Relaxed structures: AgCl

Biaxial strain was applied to AgCl in the (001) plane. Positive strain is tensile. The atoms and the rest of the lattice relaxed, so that the only stress is the imposed one.

AgCl (Fm-3m), relaxed in LDA (Quantum ESPRESSO):
{"group": "Fm-3m", "cell": {"a": 5.355}, "sites": [["Ag", "4a", 0, 0, 0], ["Cl", "4b", 0, 0, 0.5]]}

AgCl (Fm-3m), relaxed in PBEsol+D3(BJ) (SIESTA):
{"group": "Fm-3m", "cell": {"a": 5.399}, "sites": [["Ag", "4a", 0, 0, 0], ["Cl", "4b", 0, 0, 0.5]]}

AgCl (Fm-3m), -0.5% biaxial strain in the (001) plane, relaxed in LDA (Quantum ESPRESSO):
{"group": "I4/mmm", "cell": {"a": 3.767, "c": 5.387}, "sites": [["Ag", "2a", 0, 0, 0], ["Cl", "2b", 0, 0, 0.5]]}

AgCl (Fm-3m), -0.5% biaxial strain in the (001) plane, relaxed in PBEsol+D3(BJ) (SIESTA):
{"group": "I4/mmm", "cell": {"a": 3.799, "c": 5.421}, "sites": [["Ag", "2a", 0, 0, 0], ["Cl", "2b", 0, 0, 0.5]]}

AgCl (Fm-3m), +0.5% biaxial strain in the (001) plane, relaxed in LDA (Quantum ESPRESSO):
{"group": "I4/mmm", "cell": {"a": 3.805, "c": 5.326}, "sites": [["Ag", "2a", 0, 0, 0], ["Cl", "2b", 0, 0, 0.5]]}

AgCl (Fm-3m), +0.5% biaxial strain in the (001) plane, relaxed in PBEsol+D3(BJ) (SIESTA):
{"group": "I4/mmm", "cell": {"a": 3.837, "c": 5.378}, "sites": [["Ag", "2a", 0, 0, 0], ["Cl", "2b", 0, 0, 0.5]]}

AgCl (Fm-3m), +1% biaxial strain in the (001) plane, relaxed in LDA (Quantum ESPRESSO):
{"group": "I4/mmm", "cell": {"a": 3.824, "c": 5.298}, "sites": [["Ag", "2a", 0, 0, 0], ["Cl", "2b", 0, 0, 0.5]]}

AgCl (Fm-3m), +1% biaxial strain in the (001) plane, relaxed in PBE (VASP):
{"group": "I4/mmm", "cell": {"a": 4.003, "c": 5.53}, "sites": [["Ag", "2a", 0, 0, 0], ["Cl", "2b", 0, 0, 0.5]]}

AgCl (Fm-3m), +1% biaxial strain in the (001) plane, relaxed in PBEsol+D3(BJ) (SIESTA):
{"group": "I4/mmm", "cell": {"a": 3.856, "c": 5.358}, "sites": [["Ag", "2a", 0, 0, 0], ["Cl", "2b", 0, 0, 0.5]]}

AgCl (Fm-3m), +1% biaxial strain in the (001) plane, other dimensions held, relaxed in LDA (Quantum ESPRESSO):
{"group": "I4/mmm", "cell": {"a": 3.824, "c": 5.355}, "sites": [["Ag", "2a", 0, 0, 0], ["Cl", "2b", 0, 0, 0.5]]}

AgCl (Fm-3m), +1% biaxial strain in the (001) plane, other dimensions held, relaxed in PBEsol+D3(BJ) (SIESTA):
{"group": "I4/mmm", "cell": {"a": 3.856, "c": 5.399}, "sites": [["Ag", "2a", 0, 0, 0], ["Cl", "2b", 0, 0, 0.5]]}
